Relaxed structures: Al4P3As

One point defect at a time was put into strained Al4P3As: As vacancy; Al-on-As antisite. The perfect cell has 32 atoms. Its lattice was held, and the atoms relaxed.

Al4P3As (Amm2), under -1% of biaxial strain in the (001) plane, relaxed in PBE (VASP):
{"group": "Amm2", "cell": {"a": 3.893, "b": 7.786, "c": 11.226}, "sites": [["Al", "2a", 0, 0, 0.0005], ["Al", "2a", 0, 0, 0.4949], ["Al", "4e", 0.5, 0.2449, 0.2522], ["As", "2b", 0.5, 0, 0.6252], ["P", "2b", 0.5, 0, 0.1249], ["P", "4d", 0, 0.2493, 0.875]]}

A neutral As vacancy in Al4P3As (Amm2), under -1% of biaxial strain in the (001) plane, 32-atom cell, spin-polarized, relaxed in PBE (VASP):
{"group": "Imm2", "cell": {"a": 7.786, "b": 15.572, "c": 11.226}, "sites": [["Al", "4c", 0.2405, 0, 0.2532], ["Al", "4c", 0.2491, 0.5, 0.2514], ["Al", "4d", 0, 0.1257, 0.998], ["Al", "4d", 0, 0.1303, 0.495], ["Al", "4d", 0, 0.3754, 0.0015], ["Al", "4d", 0, 0.4046, 0.5019], ["Al", "8e", 0.2463, 0.251, 0.252], ["As", "2a", 0, 0, 0.6204], ["As", "4d", 0, 0.2632, 0.6217], ["P", "2a", 0, 0, 0.122], ["P", "2b", 0, 0.5, 0.1261], ["P", "4d", 0, 0.2501, 0.125], ["P", "8e", 0.2479, 0.3768, 0.3768], ["P", "8e", 0.2482, 0.3746, 0.874]]}

A neutral Al-on-As antisite in Al4P3As (Amm2), under -1% of biaxial strain in the (001) plane, 32-atom cell, spin-polarized, relaxed in PBE (VASP):
{"group": "Imm2", "cell": {"a": 7.786, "b": 15.572, "c": 11.226}, "sites": [["Al", "2b", 0, 0.5, 0.6391], ["Al", "4c", 0.2346, 0, 0.2651], ["Al", "4c", 0.2498, 0.5, 0.2477], ["Al", "4d", 0, 0.1243, 0.0014], ["Al", "4d", 0, 0.1331, 0.5029], ["Al", "4d", 0, 0.3744, 0.0028], ["Al", "4d", 0, 0.3845, 0.4733], ["Al", "8e", 0.2463, 0.2459, 0.251], ["As", "2a", 0, 0, 0.6197], ["As", "4d", 0, 0.2663, 0.6237], ["P", "2a", 0, 0, 0.127], ["P", "2b", 0, 0.5, 0.1256], ["P", "4d", 0, 0.2488, 0.1257], ["P", "8e", 0.2407, 0.1258, 0.8672], ["P", "8e", 0.2464, 0.1271, 0.3827]]}
